Relaxed structures: GaAl2Sb3

The outermost plane of Sb on both faces of a (11-20) film of GaAl2Sb3 was replaced by P, As or Bi. The film has 24 atoms in its cell. They relaxed, at the in-plane lattice that an earlier step gave it.

A (11-20) film of GaAl2Sb3, about 9 Å thick ({110} on the underlying cubic axes), relaxed in PBEsol (VASP):
24
Lattice="10.6478 0 0 0 7.535 0 0 0 19.5255" pbc="T T F"
Sb 4.419 1.284 6.181
Sb 7.985 3.788 6.184
Sb 0.839 6.315 6.235
Al 6.904 1.536 7.098
Ga 10.466 4.022 7.061
Al 3.346 6.563 7.092
Al 3.666 2.341 8.523
Al 7.22 4.852 8.523
Ga 0.105 7.401 8.562
Sb 0.986 2.38 8.751
Sb 4.537 4.877 8.752
Sb 8.089 7.386 8.762
Sb 4.537 1.109 10.773
Sb 8.089 3.618 10.763
Sb 0.986 6.147 10.775
Al 7.22 1.085 11.003
Ga 0.105 3.633 10.963
Al 3.666 6.109 11.002
Al 3.346 2.796 12.433
Al 6.904 5.303 12.428
Ga 10.466 0.255 12.464
Sb 7.985 0.02 13.342
Sb 0.839 2.548 13.291
Sb 4.419 5.051 13.345

A (11-20) film of GaAl2Sb3, about 9 Å thick ({110} on the underlying cubic axes), with P for the outermost Sb, relaxed in PBEsol (VASP):
24
Lattice="10.6478 0 0 0 7.535 0 0 0 20.1642" pbc="T T F"
P 8.018 3.723 6.95
P 4.48 1.193 6.967
P 0.898 6.251 6.979
Al 6.826 1.654 7.527
Ga 10.389 4.131 7.5
Al 3.262 6.676 7.527
Al 3.694 2.309 8.875
Al 7.241 4.828 8.873
Ga 0.119 7.369 8.901
Sb 1 2.361 9.001
Sb 4.543 4.867 8.981
Sb 8.093 7.384 8.996
Sb 4.543 1.1 11.183
Sb 8.093 3.617 11.168
Sb 1 6.128 11.163
Al 7.241 1.06 11.291
Ga 0.119 3.601 11.263
Al 3.694 6.076 11.29
Al 3.262 2.908 12.637
Al 6.826 5.421 12.638
Ga 10.389 0.364 12.664
P 0.898 2.483 13.185
P 4.48 4.96 13.197
P 8.018 7.491 13.215

A (11-20) film of GaAl2Sb3, about 9 Å thick ({110} on the underlying cubic axes), with As for the outermost Sb, relaxed in PBEsol (VASP):
24
Lattice="10.6478 0 0 0 7.535 0 0 0 20.1642" pbc="T T F"
As 4.453 1.231 6.798
As 7.999 3.752 6.789
As 0.874 6.281 6.82
Al 6.85 1.613 7.49
Ga 10.412 4.099 7.456
Al 3.289 6.639 7.486
Al 3.689 2.314 8.865
Al 7.237 4.829 8.866
Ga 0.121 7.375 8.901
Sb 0.999 2.365 9.022
Sb 4.543 4.867 9.012
Sb 8.096 7.379 9.024
Sb 8.096 3.612 11.14
Sb 0.999 6.133 11.142
Sb 4.543 1.1 11.152
Al 7.237 1.061 11.298
Ga 0.121 3.608 11.263
Al 3.689 6.081 11.299
Ga 10.412 0.331 12.708
Al 3.289 2.871 12.678
Al 6.85 5.381 12.675
As 0.874 2.513 13.344
As 4.453 4.999 13.367
As 7.999 7.519 13.375

A (11-20) film of GaAl2Sb3, about 9 Å thick ({110} on the underlying cubic axes), with Bi for the outermost Sb, relaxed in PBEsol (VASP):
24
Lattice="10.6478 0 0 0 7.535 0 0 0 20.1642" pbc="T T F"
Bi 4.4 1.311 6.385
Bi 7.97 3.799 6.39
Bi 0.835 6.335 6.435
Al 6.91 1.514 7.408
Ga 10.487 3.997 7.36
Al 3.366 6.547 7.398
Al 3.662 2.345 8.833
Al 7.22 4.847 8.831
Ga 0.104 7.405 8.866
Sb 0.984 2.383 9.093
Sb 4.538 4.879 9.092
Sb 8.087 7.381 9.098
Sb 4.538 1.111 11.072
Sb 8.087 3.614 11.066
Sb 0.984 6.151 11.071
Al 7.22 1.08 11.333
Ga 0.104 3.638 11.298
Al 3.662 6.113 11.332
Ga 10.487 0.23 12.805
Al 3.366 2.779 12.767
Al 6.91 5.282 12.757
Bi 0.835 2.568 13.729
Bi 7.97 0.031 13.774
Bi 4.4 5.078 13.78
